Relaxed structures: Y2GaAlN4

In Y2GaAlN4, one Ga atom in 4 was replaced by Ti or Pb. All runs used one cell of 32 atoms, in which the atoms and the lattice relaxed.

Ti substituting for Ga in Y2GaAlN4 (P2/m), 1 in 4, relaxed in PBEsol (VASP):
{"group": "C2/m", "cell": {"a": 12.689, "b": 6.459, "c": 8.981, "beta": 91.24}, "sites": [["Al", "8j", 0.1243, 0.2486, 0.2504], ["Ga", "2d", 0, 0.5, 0.5], ["Ga", "4i", 0.25, 0, 0.9997], ["N", "4i", 0.0073, 0, 0.2611], ["N", "4i", 0.0106, 0.5, 0.2608], ["N", "4i", 0.2366, 0, 0.2429], ["N", "4i", 0.2382, 0.5, 0.2421], ["N", "8j", 0.1162, 0.2421, 0.4885], ["N", "8j", 0.1322, 0.2502, 0.0143], ["Ti", "2c", 0, 0, 0.5], ["Y", "2a", 0, 0, 0], ["Y", "2b", 0, 0.5, 0], ["Y", "4i", 0.247, 0.5, 0.4983], ["Y", "8j", 0.1273, 0.2499, 0.7519]]}

Ti substituting for Ga in Y2GaAlN4 (P2/m), 1 in 4, relaxed in r2SCAN (VASP):
{"group": "C2/m", "cell": {"a": 12.765, "b": 6.478, "c": 9.026, "beta": 91.01}, "sites": [["Al", "8j", 0.1247, 0.2488, 0.2498], ["Ga", "2d", 0, 0.5, 0.5], ["Ga", "4i", 0.25, 0.5, 0.0005], ["N", "4i", 0.0083, 0, 0.2605], ["N", "4i", 0.0109, 0.5, 0.2604], ["N", "4i", 0.2367, 0, 0.2426], ["N", "4i", 0.238, 0.5, 0.2418], ["N", "8j", 0.1161, 0.2435, 0.4877], ["N", "8j", 0.1328, 0.2503, 0.0148], ["Ti", "2c", 0, 0, 0.5], ["Y", "2a", 0, 0, 0], ["Y", "2b", 0, 0.5, 0], ["Y", "4i", 0.2473, 0.5, 0.4985], ["Y", "8j", 0.127, 0.25, 0.7519]]}

Pb substituting for Ga in Y2GaAlN4 (P2/m), 1 in 4, relaxed in PBEsol (VASP):
{"group": "C2/m", "cell": {"a": 12.807, "b": 6.532, "c": 9.077, "beta": 91.67}, "sites": [["Al", "8j", 0.1269, 0.2597, 0.2446], ["Ga", "2d", 0, 0.5, 0.5], ["Ga", "4i", 0.2483, 0, 0.0022], ["N", "4i", 0.0102, 0.5, 0.2554], ["N", "4i", 0.0112, 0, 0.2472], ["N", "4i", 0.2397, 0, 0.2416], ["N", "4i", 0.2399, 0.5, 0.2418], ["N", "8j", 0.1215, 0.2638, 0.4843], ["N", "8j", 0.1332, 0.2513, 0.0138], ["Pb", "2c", 0, 0, 0.5], ["Y", "2a", 0, 0, 0], ["Y", "2b", 0, 0.5, 0], ["Y", "4i", 0.2475, 0, 0.4971], ["Y", "8j", 0.1272, 0.2522, 0.755]]}

Pb substituting for Ga in Y2GaAlN4 (P2/m), 1 in 4, relaxed in r2SCAN (VASP):
{"group": "C2/m", "cell": {"a": 12.929, "b": 6.637, "c": 9.067, "beta": 91.87}, "sites": [["Al", "8j", 0.1277, 0.2687, 0.2455], ["Ga", "2d", 0, 0.5, 0.5], ["Ga", "4i", 0.2485, 0, 0.0041], ["N", "4i", 0.0085, 0, 0.2429], ["N", "4i", 0.0104, 0.5, 0.2554], ["N", "4i", 0.2413, 0.5, 0.2398], ["N", "4i", 0.2425, 0, 0.2386], ["N", "8j", 0.1243, 0.2701, 0.4803], ["N", "8j", 0.1325, 0.2534, 0.0149], ["Pb", "2c", 0, 0, 0.5], ["Y", "2a", 0, 0, 0], ["Y", "2b", 0, 0.5, 0], ["Y", "4i", 0.2445, 0, 0.4925], ["Y", "8j", 0.1263, 0.2512, 0.7538]]}
